Crystal record: MoNi3Ag4 (R3m)

This crystal was modelled from CoNi3Cu4 (R3m; itself made from Cu by substitution) by replacing Cu by Ag, then replacing Co by Mo.

How was it computed?
The geometry is from PBEsol (420 eV cutoff) under symmetry constraints. Values from the machine-learned potential PET-OMat-S follow a separate relaxation.

Computing times, on virtual CPUs of a shared AMD EPYC server
Method | k-points | One run
PBEsol | 15×15×15 | 2.4 min on 16 CPUs
r2SCAN | 15×15×15 | 2.1 min on 16 CPUs
PET-OMat-S | n/a | under 1 s on 1 CPU
PBEsol+DMFT (w2dynamics) | 14×14×14 | not given
One run is the wall time to compute the 8-atom cell from scratch, at fixed geometry with those k-points, plus any analysis of its bands, orbitals and charges, which differs between methods. DMFT's k-points and times are for primitive cells, which can have fewer atoms, and one run covers its bands and all the iterations of its loop.

A machine-learned potential finds that this structure, once disturbed, distorts and gains at least 6 meV per atom. Bulk MoNi3Ag4 was computed with parallel spins. At its relaxed geometry under PBEsol, one antiparallel start ends within 15 meV per magnetic atom, so the true order is left open.

What does the calculation predict?
Formation energy (eV/atom): PBEsol gives 0.303, PET-OMat-S gives 0.307
Spin moment per atom (μB): PBEsol gives 0.14
Volume per atom (Å³): PBEsol gives 14.19, PET-OMat-S gives 14.87
Bulk modulus (GPa): PET-OMat-S gives 135

It has no band gap in PBEsol, and the states at the Fermi level are mainly Ni d. Dynamical mean-field theory (PBEsol+DMFT in w2dynamics; U = 3.2 eV and J = 0.53 eV on Mo d; U = 8.5 eV and J = 0.93 eV on Ni d) describes the paramagnet at 600 K. Such results depend on U and J. The paramagnet is a Fermi liquid. It has a mass enhancement of 2.3 and no large unscreened d moment.

What is known of its stability?
At 0 K, PET-OMat-S finds it unstable, with imaginary vibration in a supercell of 32 atoms (down to 98i cm⁻¹). In PBEsol it is unstable against its elements.

Where are the atoms?
The crystal is trigonal (R3m). Its primitive cell in JSON:
{"lattice_angstrom": [[-1.3577, 2.3517, 0.0], [1.3577, 2.3517, 0.0], [-1.3577, -0.7839, -17.7745]], "species": ["Mo", "Ni", "Ni", "Ni", "Ag", "Ag", "Ag", "Ag"], "fractional": [[0.6263, 0.7474, 0.121], [0.3797, 0.2406, 0.8609], [0.7468, 0.5065, 0.7597], [0.8736, 0.2528, 0.3792], [0.0054, 0.9892, 0.9838], [0.1209, 0.7582, 0.6373], [0.5, 0.9999, 0.4999], [0.2473, 0.5055, 0.2582]]}